Relaxed structures: Ba2CaTi3O9

In Ba2CaTi3O9, every Ti atom was replaced by Zr, Nb, Sn or Hf. Each began in the structure of Ba2CaTi3O9, and the atoms and the lattice relaxed within its symmetry.

Ba2CaZr3O9 (Cmmm), held on the lattice of Ba2CaTi3O9, relaxed in PBEsol:
{"group": "Cmmm", "cell": {"a": 5.566, "b": 16.633, "c": 3.927}, "sites": [["Ba", "4j", 0, 0.1637, 0.5], ["Ca", "2c", 0, 0.5, 0.5], ["O", "2d", 0, 0, 0.5], ["O", "4e", 0.25, 0.25, 0], ["O", "4j", 0, 0.3483, 0.5], ["O", "8p", 0.2466, 0.4186, 0], ["Zr", "2a", 0, 0, 0], ["Zr", "4i", 0, 0.3347, 0]]}
